Crystal record: ZrSnS4 (Cm)

ZrSnS4 was built from SnS2 (P63mc) by replacing 50% of the Sn by Zr in an ordered pattern.

Method
Structure relaxed by r2SCAN+D3(BJ) in the program VASP. Also run on that structure: the hybrid HSE06+D3(BJ) (VASP). Relaxed separately: rev-vdW-DF2 (VASP).

Computing times, on virtual CPUs of a shared Intel Xeon server
Method | k-points | One run
r2SCAN+D3(BJ) (VASP) | 9×9×9 | 5.5 min on 16 CPUs
rev-vdW-DF2 (VASP) | 9×9×9 | 3.5 min on 16 CPUs
HSE06+D3(BJ) (VASP) | 5×5×5 | 2.2 h on 16 CPUs
One run is the wall time to compute the 12-atom cell from scratch, at fixed geometry with those k-points, plus any analysis of its bands, orbitals and charges, which differs between methods.

The formation energy's elemental references include the S8 molecule. The density of states is a broadened average over interpolated bands, and can be 20% or more from the value at the Fermi level itself.

Properties
Property | r2SCAN+D3(BJ) | HSE06+D3(BJ) | rev-vdW-DF2
Band gap (eV) | 0.44 | 0.95 | 0.00
Formation energy (eV/atom) | −1.156 | n/a | −1.042
Volume per atom (Å³) | 23.13 | n/a | 23.06
Density of states within 0.4 eV of E_F (states/eV per atom) | n/a | n/a | 0.17

In r2SCAN+D3(BJ) the valence edge is mainly S p; the conduction edge is mainly Sn s, Zr d and S p.

Stability
Its r2SCAN+D3(BJ) energy of mixing from SnS2 and ZrS2 in the P63mc structure is +66 meV/atom.

Structure
The crystal is monoclinic (Cm). Its primitive cell in POSCAR format:
ZrSnS4
1.0
-3.6543 0 0
0 6.4127 -0.003
1.8272 -3.2009 -11.8436
S Zr Sn
8 2 2
Direct
0.9384 0.9314 0.8768
0.4389 0.4307 0.8778
0.6883 0.6956 0.3766
0.1888 0.1983 0.3777
0.8113 0.1417 0.6226
0.3114 0.6417 0.6227
0.0612 0.7323 0.1223
0.5616 0.2284 0.1233
0.0009 0.3322 0.0019
0.2499 0.9193 0.4998
0.4992 0.8289 0.9984
0.7501 0.4196 0.5001